Crystal record: Na4GaI2Cl3 (Cm)

This crystal was derived from Na4GaI5 (C2/m) by replacing 60% of the I by Cl in an ordered pattern.

Our DFT code relaxed the cell in r2SCAN, with our DFT code's soft PAW datasets, plane waves to 500 eV, Gaussian smearing of 0.02 eV. That geometry also served for the hybrid HSE06 (our DFT code).

Computing times, on virtual CPUs of a shared AMD EPYC server
Method | k-points | One run
r2SCAN (our DFT code) | 5×5×5 | 2.4 min on 1 CPU
r2SCAN+rVV10 (our DFT code) | 5×5×5 | 72 s on 6 CPUs
DD-r2SCANH (VASP) | 3×3×3 | not given
HSE06 (our DFT code) | 3×3×3 | 54 s on 2 CPUs
One run is the wall time to compute the 10-atom cell from scratch, at fixed geometry with those k-points, plus any analysis of its bands, orbitals and charges, which differs between methods. One run of DD-r2SCANH (VASP) leaves out the run for its permittivity.

Spin-orbit coupling is left out of the properties listed below, though the crystal holds I. The formation energy's elemental references include the I2 molecule.

data_Na4GaI2Cl3
_symmetry_space_group_name_H-M 'Cm'
_symmetry_Int_Tables_number 8
_cell_length_a 14.184
_cell_length_b 4.252
_cell_length_c 10.502
_cell_angle_alpha 90
_cell_angle_beta 119.4
_cell_angle_gamma 90
loop_
_atom_site_label
_atom_site_fract_x
_atom_site_fract_y
_atom_site_fract_z
Na1 0.7703 0 0.1929
Na2 0.1977 0 0.7953
Na3 0.6223 0 0.4106
Na4 0.3954 0 0.6176
Ga1 0.0034 0 0.9861
I1 0.9953 0 0.4955
Cl1 0.7999 0 0.6978
Cl2 0.2056 0 0.3154
Cl3 0.6103 0 0.8879
I2 0.3998 0 0.1008

Method | Band gap (eV) | Formation energy (eV/atom) | Volume per atom (Å³) | Mean static permittivity
r2SCAN | 3.73 | −1.596 | 27.59 | 13.0
HSE06 | 4.18 | n/a | n/a | n/a

In r2SCAN the gap is indirect; the valence edge is mainly I p, Ga s and Cl p. The hybrid DD-r2SCANH in the program VASP disagrees on the band gap, giving 5.44 eV. Local-orbital rev-vdW-DF2 in the program CP2K has no result, as it failed a test of convergence. OFR2 in the program VASP has no result, as its relaxation didn't settle in 14 steps.

At 0 K, r2SCAN finds no imaginary vibration at the zone centre. Its r2SCAN energy of mixing from Na4GaI5 and Na4GaCl5 in the C2/m structure is +30 meV/atom.